Relaxed structures: SrTiO3

In SrTiO3, a fraction x of the Sr atoms was replaced by Pb. Every composition used one cell of 10 atoms with 2 of these sites, and the atoms and the lattice relaxed.

SrPbTi2O6 (Fm-3m), unstable to distortion according to a learned potential, relaxed in PBE (VASP):
{"group": "Fm-3m", "cell": {"a": 7.911}, "sites": [["O", "24d", 0, 0.25, 0.25], ["Pb", "4b", 0, 0, 0.5], ["Sr", "4a", 0, 0, 0], ["Ti", "8c", 0.25, 0.25, 0.25]]}
